In6AsPO8 (P23)

This crystal was built from Ag3PO4 (P-43n) by replacing 50% of the P by As in an ordered pattern, then replacing Ag by Li, then replacing Li by In.

PBEsol: plane-wave DFT (VASP), gave the structure
HSE06@PBE: hybrid DFT (GPAW), at the PBEsol geometry
SevenNet-0: machine-learned potential, relaxed for itself
mBJ: DFT with a model potential (VASP), at the PBEsol geometry

Computing times, on virtual CPUs of a shared server
Method | k-points | One run
PBEsol (VASP) | 6×6×6 | not given
mBJ (VASP) | 6×6×6 | not given
HSE06@PBE (GPAW) | 3×3×3 | 3.2 min on 8 CPUs
SevenNet-0 | n/a | under 1 s on 1 CPU
One run is the wall time to compute the 16-atom cell from scratch, at fixed geometry with those k-points, plus any analysis of its bands, orbitals and charges, which differs between methods.

A machine-learned potential finds that this structure, once disturbed, distorts and gains at least 66 meV per atom. The formation energy's elemental references include orthorhombic P.

Property | Method and value
Band gap (eV) | PBEsol gives 0.22, HSE06@PBE gives 0.53, mBJ gives 0.00
Formation energy (eV/atom) | PBEsol gives −1.187, SevenNet-0 gives −1.191
Volume per atom (Å³) | PBEsol gives 17.55, SevenNet-0 gives 18.01

At 0 K, SevenNet-0 finds it unstable, with imaginary vibration at the zone centre (down to 117i cm⁻¹).

Cubic, P23 (No. 195), with a = 6.548 Å
O 4e (0.138, 0.138, 0.862), 4e (0.348, 0.348, 0.348)
As 1b (1/2, 1/2, 1/2)
P 1a (0, 0, 0)
In 6g (0, 1/2, 0.239)

In has 4 O at 2.59 to 2.62 Å; As has 4 O at 1.73 Å; P has 4 O at 1.56 Å.